InAlS2 (Pnma)

This crystal was derived from InAlS2 (I4/mcm) by relaxing it anew from a structure of space group Pnma.

Method
VASP relaxed the cell in r2SCAN+rVV10, with PBE PAW potentials (Al, S, In_d), a 450 eV cutoff, Gaussian smearing of 0.1 eV. That geometry also served for the hybrid HSE06 (VASP). A copy was also relaxed with rev-vdW-DF2 (VASP).

Computing times, on virtual CPUs of a shared AMD EPYC server
Method | k-points | One run
r2SCAN+rVV10 (VASP) | 3×7×2 | 3.8 min on 8 CPUs
rev-vdW-DF2 (VASP) | 3×7×2 | 3.8 min on 6 CPUs
OFR2 (VASP) | 3×7×2 | 3.1 min on 4 CPUs
HSE06 (VASP) | 4×10×4 | 84 min on 16 CPUs
One run is the wall time to compute the 16-atom cell from scratch, at fixed geometry with those k-points, plus any analysis of its bands, orbitals and charges, which differs between methods. HSE06 (VASP) takes its exact exchange from every second k-point along each axis.

The formation energy's elemental references include the S8 molecule.

Structure
The crystal is orthorhombic (Pnma). Its primitive cell in extended XYZ format, in Å:
16
Lattice="7.8935 0 0 0 3.7005 0 0 0 12.9907" pbc="T T T"
Al 3.965 0.925 1.264
Al 3.929 2.775 11.726
Al 7.876 2.775 7.76
Al 0.018 0.925 5.231
S 5.041 0.925 3.134
S 2.853 2.775 9.857
S 6.8 2.775 9.629
S 1.094 0.925 3.361
S 5.19 0.925 12.274
S 2.704 2.775 0.717
S 6.65 2.775 5.778
S 1.243 0.925 7.212
In 4.343 0.925 8.298
In 3.551 2.775 4.693
In 7.497 2.775 1.803
In 0.396 0.925 11.188

Properties
Method | Band gap (eV) | Formation energy (eV/atom) | Volume per atom (Å³) | Harmonic-mean electron mass (m_e)
r2SCAN+rVV10 | 1.13 | −0.928 | 23.72 | 0.287
HSE06 | 1.36 | n/a | n/a | n/a
rev-vdW-DF2 | 0.94 | −0.878 | 23.88 | 0.276

In r2SCAN+rVV10 the gap is indirect; the valence edge is mainly In s and S p; the conduction edge is mainly In p.

Stability
In r2SCAN+rVV10 another structure, of space group I4/mcm, lies 133 meV/atom lower.